Relaxed structures: Y2In2AlN5

Shear strain was applied to Y2In2AlN5 between [0001] and [11-20]. The strain is the decrease of the right angle between them, in hundredths of a radian. Indices refer to the conventional cell of the ordered crystal (R-3m). Only the atoms relaxed in the strained cells.

Y2In2AlN5 (R-3m), relaxed in r2SCAN:
{"group": "R-3m", "cell": {"a": 3.31, "c": 39.662}, "sites": [["Al", "3a", 0, 0, 0], ["In", "6c", 0, 0, 0.2005], ["N", "3b", 0, 0, 0.5], ["N", "6c", 0, 0, 0.0989], ["N", "6c", 0, 0, 0.3053], ["Y", "6c", 0, 0, 0.3972]]}

Y2In2AlN5 (R-3m), +1.5% shear strain between [0001] and [11-20], relaxed in r2SCAN:
{"group": "P-1", "cell": {"a": 3.31, "b": 3.31, "c": 13.334, "alpha": 89.57, "beta": 83.3, "gamma": 60.0}, "sites": [["Al", "1a", 0, 0, 0], ["In", "2i", 0.4012, 0.7994, 0.3984], ["N", "1g", 0, 0.5, 0.5], ["N", "2i", 0.1958, 0.9032, 0.7032], ["N", "2i", 0.3922, 0.3027, 0.9159], ["Y", "2i", 0.2053, 0.3972, 0.1917]]}

Y2In2AlN5 (R-3m), +1.5% shear strain between [0001] and [11-20], relaxed in PBEsol:
{"group": "P-1", "cell": {"a": 3.302, "b": 3.302, "c": 13.246, "alpha": 89.57, "beta": 83.27, "gamma": 60.0}, "sites": [["Al", "1a", 0, 0, 0], ["In", "2i", 0.4016, 0.7992, 0.3977], ["N", "1g", 0, 0.5, 0.5], ["N", "2i", 0.1948, 0.9039, 0.7043], ["N", "2i", 0.3921, 0.3029, 0.9156], ["Y", "2i", 0.2058, 0.3969, 0.1914]]}

Y2In2AlN5 (R-3m), +3% shear strain between [0001] and [11-20], relaxed in r2SCAN:
{"group": "P-1", "cell": {"a": 3.31, "b": 3.31, "c": 13.31, "alpha": 89.15, "beta": 83.72, "gamma": 60.01}, "sites": [["Al", "1a", 0, 0, 0], ["In", "2i", 0.4012, 0.7995, 0.3984], ["N", "1g", 0, 0.5, 0.5], ["N", "2i", 0.1939, 0.9055, 0.7032], ["N", "2i", 0.3952, 0.3003, 0.9158], ["Y", "2i", 0.2049, 0.3971, 0.1917]]}

Y2In2AlN5 (R-3m), +3% shear strain between [0001] and [11-20], relaxed in PBEsol:
{"group": "P-1", "cell": {"a": 3.302, "b": 3.302, "c": 13.222, "alpha": 89.15, "beta": 83.69, "gamma": 60.01}, "sites": [["Al", "1a", 0, 0, 0], ["In", "2i", 0.4018, 0.7992, 0.3978], ["N", "1g", 0, 0.5, 0.5], ["N", "2i", 0.1925, 0.9064, 0.7043], ["N", "2i", 0.3948, 0.3007, 0.9156], ["Y", "2i", 0.2057, 0.3966, 0.1914]]}

Y2In2AlN5 (R-3m), +4.5% shear strain between [0001] and [11-20], relaxed in r2SCAN:
{"group": "P-1", "cell": {"a": 3.311, "b": 3.311, "c": 13.288, "alpha": 88.72, "beta": 84.13, "gamma": 60.01}, "sites": [["Al", "1a", 0, 0, 0], ["In", "2i", 0.4013, 0.7996, 0.3984], ["N", "1g", 0, 0.5, 0.5], ["N", "2i", 0.1921, 0.9079, 0.7033], ["N", "2i", 0.3985, 0.298, 0.9157], ["Y", "2i", 0.2043, 0.3969, 0.1917]]}

Y2In2AlN5 (R-3m), +4.5% shear strain between [0001] and [11-20], relaxed in PBEsol:
{"group": "P-1", "cell": {"a": 3.302, "b": 3.302, "c": 13.2, "alpha": 88.72, "beta": 84.1, "gamma": 60.01}, "sites": [["Al", "1a", 0, 0, 0], ["In", "2i", 0.4019, 0.7993, 0.3978], ["N", "1g", 0, 0.5, 0.5], ["N", "2i", 0.1904, 0.9091, 0.7044], ["N", "2i", 0.3977, 0.2986, 0.9155], ["Y", "2i", 0.2053, 0.3961, 0.1914]]}
